Relaxed structures: Nb16FeCo15Si16

A second Fe atom was put on Co sites at different distances from the first, in Fe-doped NbCoSi. All runs used one cell of 48 atoms, in which the atoms and the lattice relaxed.

Nb16FeCo15Si16 (I-43m), spin-polarized, relaxed in r2SCAN:
{"group": "I-43m", "cell": {"a": 11.206}, "sites": [["Co", "6b", 0, 0, 0.5], ["Co", "24g", 0.0001, 0.2506, 0.7494], ["Fe", "2a", 0, 0, 0], ["Nb", "8c", 0.1258, 0.1258, 0.1258], ["Nb", "24g", 0.1251, 0.3747, 0.3747], ["Si", "8c", 0.1242, 0.1242, 0.8758], ["Si", "24g", 0.1246, 0.3753, 0.6247]]}

Nb16FeCo15Si16 (I-43m), spin-polarized, relaxed in PBEsol (doubtful):
{"group": "I-43m", "cell": {"a": 11.151}, "sites": [["Co", "6b", 0, 0, 0.5], ["Co", "24g", 0.0004, 0.2505, 0.7495], ["Fe", "2a", 0, 0, 0], ["Nb", "8c", 0.1248, 0.1248, 0.1248], ["Nb", "24g", 0.1251, 0.3749, 0.3749], ["Si", "8c", 0.1243, 0.1243, 0.8757], ["Si", "24g", 0.1249, 0.1249, 0.3749]]}

Nb16FeCo15Si16 (I-43m), spin-polarized, relaxed in r2SCAN+rVV10:
{"group": "I-43m", "cell": {"a": 11.183}, "sites": [["Co", "6b", 0, 0, 0.5], ["Co", "24g", 0.0001, 0.2506, 0.7494], ["Fe", "2a", 0, 0, 0], ["Nb", "8c", 0.1257, 0.1257, 0.1257], ["Nb", "24g", 0.1251, 0.3747, 0.3747], ["Si", "8c", 0.1242, 0.1242, 0.8758], ["Si", "24g", 0.1246, 0.3753, 0.6247]]}

Nb8FeCo7Si8 (Fmm2), close pair, relaxed in r2SCAN:
{"group": "Fmm2", "cell": {"a": 15.848, "b": 15.85, "c": 11.201}, "sites": [["Co", "8c", 0, 0.1245, 0.8752], ["Co", "8d", 0.125, 0, 0.626], ["Co", "8d", 0.126, 0, 0.1239], ["Co", "16e", 0.1256, 0.2495, 0.125], ["Co", "16e", 0.2494, 0.125, 0.8746], ["Fe", "8c", 0, 0.1255, 0.3752], ["Nb", "4a", 0, 0, 0.2501], ["Nb", "4a", 0, 0, 0.7499], ["Nb", "8b", 0.25, 0.25, 0.2497], ["Nb", "8c", 0, 0.2497, 0.2501], ["Nb", "8d", 0.2498, 0, 0.7497], ["Nb", "16e", 0.1247, 0.1252, 0.5001], ["Nb", "16e", 0.1251, 0.1249, 0.0002], ["Si", "4a", 0, 0, 0.4982], ["Si", "4a", 0, 0, 0.9999], ["Si", "8b", 0.25, 0.25, 0.4997], ["Si", "8c", 0, 0.2494, 0.4992], ["Si", "8d", 0.2497, 0, 0.4996], ["Si", "16e", 0.1244, 0.1249, 0.2511], ["Si", "16e", 0.1249, 0.1251, 0.7502]]}

Nb8FeCo7Si8 (Fmm2), close pair, relaxed in PBEsol:
{"group": "Fmm2", "cell": {"a": 15.776, "b": 15.779, "c": 11.152}, "sites": [["Co", "8c", 0, 0.1245, 0.6248], ["Co", "8d", 0.1251, 0, 0.874], ["Co", "8d", 0.1259, 0, 0.376], ["Co", "16e", 0.1255, 0.2495, 0.375], ["Co", "16e", 0.2495, 0.125, 0.6254], ["Fe", "8c", 0, 0.1255, 0.1247], ["Nb", "4a", 0, 0, 0.2499], ["Nb", "4a", 0, 0, 0.7502], ["Nb", "8b", 0.25, 0.25, 0.2503], ["Nb", "8c", 0, 0.2496, 0.2499], ["Nb", "8d", 0.2499, 0, 0.7503], ["Nb", "16e", 0.1247, 0.1251, 0.9999], ["Nb", "16e", 0.125, 0.1249, 0.4997], ["Si", "4a", 0, 0, 0.0017], ["Si", "4a", 0, 0, 0.5001], ["Si", "8b", 0.25, 0.25, 0.0004], ["Si", "8c", 0, 0.2494, 0.0008], ["Si", "8d", 0.2497, 0, 0.0004], ["Si", "16e", 0.1244, 0.1249, 0.249], ["Si", "16e", 0.1249, 0.1251, 0.7498]]}

Nb8FeCo7Si8 (Fmm2), close pair, relaxed in r2SCAN+rVV10:
{"group": "Fmm2", "cell": {"a": 15.817, "b": 15.819, "c": 11.179}, "sites": [["Co", "8c", 0, 0.1245, 0.8752], ["Co", "8d", 0.125, 0, 0.626], ["Co", "8d", 0.1259, 0, 0.1239], ["Co", "16e", 0.1256, 0.2495, 0.125], ["Co", "16e", 0.2494, 0.125, 0.8746], ["Fe", "8c", 0, 0.1255, 0.3752], ["Nb", "4a", 0, 0, 0.25], ["Nb", "4a", 0, 0, 0.7499], ["Nb", "8b", 0.25, 0.25, 0.2497], ["Nb", "8c", 0, 0.2497, 0.2501], ["Nb", "8d", 0.2498, 0, 0.7497], ["Nb", "16e", 0.1247, 0.1252, 0.5002], ["Nb", "16e", 0.1251, 0.1249, 0.0002], ["Si", "4a", 0, 0, 0.4982], ["Si", "4a", 0, 0, 0.9999], ["Si", "8b", 0.25, 0.25, 0.4997], ["Si", "8c", 0, 0.2494, 0.4992], ["Si", "8d", 0.2497, 0, 0.4996], ["Si", "16e", 0.1244, 0.1249, 0.2511], ["Si", "16e", 0.1249, 0.1251, 0.7502]]}

Nb8FeCo7Si8 (P-4m2), far pair, spin-polarized, relaxed in r2SCAN:
{"group": "P-4m2", "cell": {"a": 7.93, "c": 5.608}, "sites": [["Co", "1a", 0, 0, 0], ["Co", "2g", 0, 0.5, 0.9997], ["Co", "4i", 0.2488, 0.2488, 0.5], ["Fe", "1b", 0.5, 0.5, 0], ["Nb", "4j", 0, 0.2506, 0.7489], ["Nb", "4k", 0.2479, 0.5, 0.2525], ["Si", "4j", 0, 0.2487, 0.2487], ["Si", "4k", 0.2519, 0.5, 0.7526]]}

Nb8FeCo7Si8 (P-4m2), far pair, spin-polarized, relaxed in PBEsol (doubtful):
{"group": "P-4m2", "cell": {"a": 7.889, "c": 5.577}, "sites": [["Co", "1a", 0, 0, 0], ["Co", "2g", 0, 0.5, 0.9987], ["Co", "4i", 0.249, 0.249, 0.5], ["Fe", "1b", 0.5, 0.5, 0], ["Nb", "4j", 0, 0.2505, 0.7493], ["Nb", "4k", 0.25, 0.5, 0.2499], ["Si", "4j", 0, 0.2497, 0.2492], ["Si", "4k", 0.2518, 0.5, 0.7516]]}

Nb8FeCo7Si8 (P-4m2), far pair, spin-polarized, relaxed in r2SCAN+rVV10:
{"group": "P-4m2", "cell": {"a": 7.914, "c": 5.597}, "sites": [["Co", "1a", 0, 0, 0], ["Co", "2g", 0, 0.5, 0.9997], ["Co", "4i", 0.2488, 0.2488, 0.5], ["Fe", "1b", 0.5, 0.5, 0], ["Nb", "4j", 0, 0.2506, 0.7489], ["Nb", "4k", 0.2479, 0.5, 0.2525], ["Si", "4j", 0, 0.2487, 0.2487], ["Si", "4k", 0.2519, 0.5, 0.7526]]}
